Orthorhombic Cu3NiTe2Se2 from first principles

This crystal was modelled from Cu3ZnTe4 (P-43m) by replacing Zn by Ni, then replacing 50% of the Te by Se in an ordered pattern.

The geometry is from r2SCAN (our DFT code, 500 eV cutoff) under symmetry constraints. Values from the hybrid HSE06 (our DFT code) and PBEsol (our DFT code) follow a separate relaxation.

Computing times, on virtual CPUs of a shared AMD EPYC server
Method | k-points | One run
r2SCAN (our DFT code) | 6×6×6 | 1.7 min on 1 CPU
r2SCAN (VASP) | 6×6×6 | not given
PBEsol (our DFT code) | 6×6×6 | 61 s on 1 CPU
revTPSS (VASP) | 6×6×6 | not given
TM (VASP) | 6×6×6 | not given
HSE06 (our DFT code) | 5×5×5 | 1.9 min on 4 CPUs
HSEsol (our DFT code) | 5×5×5 | 1.8 min on 4 CPUs
PBEsol+DMFT (w2dynamics) | 6×6×6 | not given
One run is the wall time to compute the 8-atom cell from scratch, at fixed geometry with those k-points, plus any analysis of its bands, orbitals and charges, which differs between methods. DMFT's k-points and times are for primitive cells, which can have fewer atoms, and one run covers its bands and all the iterations of its loop.

The properties listed below are for a state with no moment on Ni. HSE06 tends to make a metal's bands too wide and its moments too large, so a GGA is often nearer to measurement. The density of states is a broadened average over interpolated bands, and can be 20% or more from the value at the Fermi level itself.

data_Cu3NiTe2Se2
_symmetry_space_group_name_H-M 'Cmm2'
_symmetry_Int_Tables_number 35
_cell_length_a 7.812
_cell_length_b 8.045
_cell_length_c 5.632
_cell_angle_alpha 90
_cell_angle_beta 90
_cell_angle_gamma 90
loop_
_atom_site_label
_atom_site_fract_x
_atom_site_fract_y
_atom_site_fract_z
Cu1 0 0.5 0.0091
Cu2 0.25 0.25 0.4847
Ni1 0 0.5 0.4986
Se1 0 0.2613 0.2529
Te1 0.2304 0 0.7586

Property | r2SCAN | HSE06 | PBEsol
Formation energy (eV/atom) | −0.129 | −0.098 | −0.078
Volume per atom (Å³) | 22.12 | 23.98 | 20.65
Bulk modulus (GPa) | 31 | n/a | 31
Density of states within 0.4 eV of E_F (states/eV per atom) | 0.72 | 0.38 | 0.72
Shear modulus (GPa) | 13 | n/a | 13
Debye temperature from elasticity (K) | 170 | n/a | 171

It has no band gap in r2SCAN. It has none in HSE06 or HSEsol either. Local-orbital AM05 in the program SIESTA disagrees on the formation energy, giving 0.058 eV/atom. Dynamical mean-field theory (PBEsol+DMFT in w2dynamics; U = 9.4 eV and J = 0.98 eV on Cu d; U = 8.5 eV and J = 0.93 eV on Ni d; a static U of 3 eV on Se p and 2 eV on Te p) describes the paramagnet at 600 K. Such results depend on U and J, and some true Mott insulators stay metals. The paramagnet is a Fermi liquid. It has a mass enhancement of 1.2 and no large unscreened d moment.

At 0 K, PBEsol finds no imaginary vibration at the zone centre, though HSE06 finds a vibration that is very soft or unstable. Its r2SCAN energy of mixing from Cu3NiTe4 and Cu3NiSe4 in the P-43m structure is −8 meV/atom.